Computed properties of CuZrMoO6 (P42nm)

This crystal was built from CuZrWO6 (P42nm; itself made from NiTa2O6 by substitution) by replacing W by Mo.

Structure relaxed by PBEsol in the program VASP. Also run on that structure: local-orbital PBE+U (SIESTA; U = 4.5 eV on Cu 3d). Relaxed separately: the machine-learned potential SevenNet-0+D3(BJ).

Computing times, on virtual CPUs of a shared server
Method | k-points | One run
PBEsol (VASP) | 4×4×2 | not given
PBE+U (SIESTA) | 4×4×2 | 4.8 min on 4 CPUs
SevenNet-0+D3(BJ) | n/a | under 1 s on 1 CPU
One run is the wall time to compute the 18-atom cell from scratch, at fixed geometry with those k-points, plus any analysis of its bands, orbitals and charges, which differs between methods.

Bulk CuZrMoO6 was computed with parallel spins. At its relaxed geometry under PBEsol, one antiparallel start ends about 25 meV per magnetic atom higher, and no other order was tried.

data_CuZrMoO6
_symmetry_space_group_name_H-M 'P42nm'
_symmetry_Int_Tables_number 102
_cell_length_a 4.76
_cell_length_b 4.76
_cell_length_c 9.073
_cell_angle_alpha 90
_cell_angle_beta 90
_cell_angle_gamma 90
loop_
_atom_site_label
_atom_site_fract_x
_atom_site_fract_y
_atom_site_fract_z
O1 0.3095 0.3095 0.0133
O2 0.2111 0.7889 0.1647
O3 0.3111 0.3111 0.3263
Cu1 0 0 0.0004
Zr1 0 0 0.3278
Mo1 0 0 0.6633

Zr has 6 O at 2.05 to 2.12 Å; Cu has 6 O at 2.03 to 2.09 Å; Mo has 6 O at 1.87 to 1.95 Å.

Property | Method and value
Band gap (eV) | PBE+U gives 1.20
Formation energy (eV/atom) | PBEsol gives −2.115
Spin moment per atom (μB) | PBEsol gives 0.11, PBE+U gives 0.11
Volume per atom (Å³) | PBEsol gives 11.42, SevenNet-0+D3(BJ) gives 11.83

At 0 K, SevenNet-0+D3(BJ) finds it unstable, with imaginary vibration at the zone centre (down to 70i cm⁻¹).